Relaxed structures: Sn3Sb2As

Films of Sn3Sb2As were cut with (001), (100) or (110) faces. Each has the bulk's composition, and bare surfaces. Indices refer to the conventional cell of the ordered crystal (I4/mmm). On the cubic axes of the simpler crystal in which As and Sb aren't told apart, (001) is of the type {100}, (100) is of the type {110} and (110) is of the type {100}. The in-plane lattice was held at the bulk's, and all atoms relaxed.

The (001) surface of Sn3Sb2As (I4/mmm), 17.9 Å film, relaxed in r2SCAN:
12
Lattice="4.2612 0 0 0 4.2612 0 0 0 28.0003" pbc="T T F"
Sb 2.131 2.131 6.388
Sn 0 0 6.811
Sn 2.131 2.131 9.417
As 0 0 9.528
Sn 0 0 12.384
Sb 2.131 2.131 12.481
Sb 0 0 15.52
Sn 2.131 2.131 15.616
As 2.131 2.131 18.473
Sn 0 0 18.583
Sn 2.131 2.131 21.189
Sb 0 0 21.612

The (001) surface of Sn3Sb2As (I4/mmm), 17.9 Å film, relaxed in PBEsol:
12
Lattice="4.2248 0 0 0 4.2248 0 0 0 28.0003" pbc="T T F"
Sb 2.112 2.112 6.408
Sn 0 0 6.851
Sn 2.112 2.112 9.437
As 0 0 9.562
Sn 0 0 12.396
Sb 2.112 2.112 12.501
Sb 0 0 15.5
Sn 2.112 2.112 15.605
As 2.112 2.112 18.438
Sn 0 0 18.564
Sn 2.112 2.112 21.149
Sb 0 0 21.593

The (100) surface of Sn3Sb2As (I4/mmm), 8.5 Å film, relaxed in r2SCAN:
24
Lattice="18.011 0 0 0 4.2612 0 0 0 19.3378" pbc="T T F"
Sb 6.23 2.131 6.05
Sb 11.781 2.131 6.05
As 0 2.131 6.154
Sn 2.88 2.131 6.658
Sn 15.131 2.131 6.658
Sn 9.006 2.131 7.076
Sn 0 0 7.914
Sn 6.078 0 8.083
Sn 11.933 0 8.083
Sb 3.052 0 8.646
Sb 14.959 0 8.646
As 9.006 0 8.743
As 0 2.131 10.594
Sb 5.953 2.131 10.692
Sb 12.058 2.131 10.692
Sn 2.928 2.131 11.255
Sn 15.083 2.131 11.255
Sn 9.006 2.131 11.424
Sn 0 0 12.262
Sn 6.126 0 12.679
Sn 11.885 0 12.679
As 9.006 0 13.184
Sb 2.775 0 13.288
Sb 15.236 0 13.288

The (100) surface of Sn3Sb2As (I4/mmm), 8.5 Å film, relaxed in PBEsol:
24
Lattice="17.8997 0 0 0 4.2248 0 0 0 19.3378" pbc="T T F"
Sb 6.107 2.112 6.032
Sb 11.793 2.112 6.032
As 0 2.112 6.229
Sn 2.905 2.112 6.757
Sn 14.995 2.112 6.757
Sn 8.95 2.112 7.082
Sn 0 0 7.999
Sn 6.055 0 8.093
Sn 11.845 0 8.093
Sb 3.024 0 8.761
As 8.95 0 8.792
Sb 14.876 0 8.761
As 0 2.112 10.546
Sb 5.926 2.112 10.577
Sb 11.974 2.112 10.577
Sn 2.895 2.112 11.245
Sn 15.005 2.112 11.245
Sn 8.95 2.112 11.339
Sn 0 0 12.256
Sn 6.045 0 12.581
Sn 11.855 0 12.581
As 8.95 0 13.109
Sb 2.843 0 13.306
Sb 15.057 0 13.306

The (110) surface of Sn3Sb2As (I4/mmm), 12.0 Å film, relaxed in r2SCAN:
24
Lattice="6.0263 0 0 -3.0131 9.0055 0 0 0 21.963" pbc="T T F"
Sb 3.013 2.966 5.972
Sb 0 6.04 5.972
As 0 0 6.37
Sn 3.013 0 6.575
Sn 0 2.858 6.602
Sn 3.013 6.147 6.602
Sn 3.013 2.852 8.955
Sn 0 6.154 8.955
Sn 0 0 9.084
As 3.013 0 9.281
Sb 0 2.985 9.541
Sb 3.013 6.021 9.541
Sb 3.013 2.985 12.422
Sb 0 6.021 12.422
As 0 0 12.682
Sn 3.013 0 12.879
Sn 0 2.852 13.008
Sn 3.013 6.154 13.008
Sn 0 0 15.388
Sn 3.013 2.858 15.361
Sn 0 6.147 15.361
As 3.013 0 15.593
Sb 0 2.966 15.991
Sb 3.013 6.04 15.991

The (110) surface of Sn3Sb2As (I4/mmm), 12.0 Å film, relaxed in PBEsol:
24
Lattice="5.9748 0 0 -2.9874 8.9498 0 0 0 21.963" pbc="T T F"
Sb 2.987 2.962 6.026
Sb 0 5.988 6.026
As 0 0 6.454
Sn 2.987 0 6.682
Sn 0 2.846 6.697
Sn 2.987 6.104 6.697
Sn 2.987 2.829 8.99
Sn 0 6.121 8.99
Sn 0 0 9.189
As 2.987 0 9.41
Sb 0 2.993 9.632
Sb 2.987 5.957 9.632
Sb 2.987 2.993 12.331
Sb 0 5.957 12.331
As 0 0 12.553
Sn 2.987 0 12.774
Sn 0 2.829 12.973
Sn 2.987 6.121 12.973
Sn 0 0 15.281
Sn 2.987 2.846 15.266
Sn 0 6.104 15.266
As 2.987 0 15.509
Sb 0 2.962 15.937
Sb 2.987 5.988 15.937
